Crystal record: Hf2ZrNi2Pd2As4 (Fmm2)

This crystal was modelled from Hf2ZrNi4Sb4 (I-42m) by replacing Sb by As, then replacing 50% of the Ni by Pd in an ordered pattern.

Method
Structure relaxed by HSE06 in our DFT code. Relaxed separately: r2SCAN (our DFT code) and r2SCAN+rVV10 (our DFT code).

Computing times, on virtual CPUs of a shared AMD EPYC server
Method | k-points | One run
HSE06 (our DFT code) | 6×6×6 | 2.6 min on 8 CPUs
HSE06 (VASP) | 3×3×3 | not given
r2SCAN (our DFT code) | 6×6×6 | 3.3 min on 1 CPU
r2SCAN+rVV10 (our DFT code) | 6×6×6 | 94 s on 1 CPU
B1WC (VASP) | 3×3×3 | not given
PBEsol+DMFT (w2dynamics) | 6×6×6 | not given
One run is the wall time to compute the 11-atom cell from scratch, at fixed geometry with those k-points, plus any analysis of its bands, orbitals and charges, which differs between methods. Semilocal runs correct the energies, forces and stresses of HSE06 (VASP) for a coarse k-mesh, and a single run's time leaves them out. DMFT's k-points and times are for primitive cells, which can have fewer atoms, and one run covers its bands and all the iterations of its loop.

The properties listed below are for a state with no moment on Ni.

Structure
data_Hf2ZrNi2Pd2As4
_symmetry_space_group_name_H-M 'Fmm2'
_symmetry_Int_Tables_number 42
_cell_length_a 8.265
_cell_length_b 8.337
_cell_length_c 11.852
_cell_angle_alpha 90
_cell_angle_beta 90
_cell_angle_gamma 90
loop_
_atom_site_label
_atom_site_fract_x
_atom_site_fract_y
_atom_site_fract_z
Pd1 0.2462 0 0.3768
Ni1 0 0.2531 0.1263
Zr1 0 0 0.0074
As1 0.25 0.25 0.0073
As2 0 0 0.7391
As3 0 0 0.2446
Hf1 0.25 0.25 0.244

Stability
At 0 K, PBEsol in our DFT code finds no imaginary vibration at the zone centre. Its HSE06 energy of mixing from Hf2ZrNi4As4 and Hf2ZrPd4As4 in the I-42m structure is +9 meV/atom.

Properties
Band gap (eV): HSE06 gives 0.55, r2SCAN gives 0.47, r2SCAN+rVV10 gives 0.43
Formation energy (eV/atom): HSE06 gives −0.860, r2SCAN gives −0.772, r2SCAN+rVV10 gives −0.761
Volume per atom (Å³): HSE06 gives 18.56, r2SCAN gives 18.68, r2SCAN+rVV10 gives 18.48
Harmonic-mean electron mass (m_e): r2SCAN+rVV10 gives 0.883

In HSE06 the gap is indirect. The hybrid B1WC in the program VASP disagrees on the band gap, giving 0.83 eV. The machine-learned potential MACE-MPA-0+D3(BJ) has no result, as it relaxes the crystal to another structure. Dynamical mean-field theory (PBEsol+DMFT in w2dynamics; U = 8.5 eV and J = 0.93 eV on Ni d; U = 5.1 eV and J = 0.7 eV on Pd d; a static U of 2 eV on As p) describes the paramagnet at 600 K. Such results depend on U and J, and a gap is typically 0.6 eV off. The paramagnet is an insulator, whose states are 41% Pd and Ni d just below the gap and 23% just above. It has a gap of about 0.3 eV and no large unscreened d moment.